Relaxed structures: CoNiTe4

Films of CoNiTe4 with (010) faces were cut to different thicknesses. Each has the bulk's composition, and bare surfaces. Indices refer to the conventional cell of the ordered crystal (C2/m). On the hexagonal axes of the simpler crystal in which Co and Ni aren't told apart, (010) is of the type {11-20}. The in-plane lattice was held at the bulk's, and all atoms relaxed.

CoNiTe4 (C2/m), relaxed in PBEsol (VASP):
{"group": "C2/m", "cell": {"a": 12.314, "b": 3.8, "c": 6.587, "beta": 122.28}, "sites": [["Co", "2d", 0, 0.5, 0.5], ["Ni", "2a", 0, 0, 0], ["Te", "4i", 0.1227, 0.5, 0.294], ["Te", "4i", 0.1229, 0, 0.7842]]}

The (010) surface of CoNiTe4 (C2/m), 3.8 Å film, relaxed in PBEsol (VASP):
12
Lattice="10.4102 0.0057 0 -0.0102 6.5871 0 0 0 14.9143" pbc="T T F"
Te 8.858 1.672 6.477
Te 1.542 4.921 6.477
Te 3.725 1.607 6.565
Te 6.675 4.986 6.565
Co -0.005 3.294 7.346
Ni 0 0 7.376
Ni 5.2 3.296 7.538
Co 5.205 0.003 7.568
Te 1.475 1.689 8.349
Te 8.925 4.903 8.349
Te 6.752 1.63 8.437
Te 3.648 4.963 8.437

The (010) surface of CoNiTe4 (C2/m), 5.7 Å film, relaxed in PBEsol (VASP):
18
Lattice="10.4102 0.0057 0 -0.0102 6.5871 0 0 0 16.8285" pbc="T T F"
Te 4.158 1.09 6.415
Te 6.242 5.503 6.415
Te 9.28 1.201 6.486
Te 1.12 5.392 6.486
Ni 5.2 3.296 6.875
Co -0.005 3.294 7.028
Ni 0 0 8.414
Co 5.205 0.003 8.414
Te 6.696 2.047 8.414
Te 1.553 2.078 8.414
Te 3.704 4.546 8.414
Te 8.847 4.515 8.414
Co -0.005 3.294 9.801
Ni 5.2 3.296 9.954
Te 9.28 1.201 10.343
Te 1.12 5.392 10.343
Te 4.158 1.09 10.414
Te 6.242 5.503 10.414

The (010) surface of CoNiTe4 (C2/m), 7.7 Å film, relaxed in PBEsol (VASP):
24
Lattice="10.4102 0.0057 0 -0.0102 6.5871 0 0 0 18.7428" pbc="T T F"
Te 4.157 1.086 6.49
Te 9.332 1.146 6.451
Te 1.068 5.447 6.451
Te 6.243 5.507 6.49
Co -0.005 3.294 6.762
Ni 5.2 3.296 6.772
Te 1.338 2.199 8.427
Te 9.062 4.394 8.427
Ni 0 0 8.486
Co 5.205 0.003 8.539
Te 6.565 2.131 8.459
Te 3.835 4.462 8.459
Co -0.005 3.294 10.203
Te 3.862 1.097 10.315
Te 9.045 1.171 10.283
Ni 5.2 3.296 10.256
Te 1.355 5.422 10.283
Te 6.538 5.495 10.315
Ni 0 0 11.971
Co 5.205 0.003 11.981
Te 1.043 2.21 12.253
Te 6.279 2.156 12.292
Te 4.122 4.437 12.292
Te 9.357 4.382 12.253
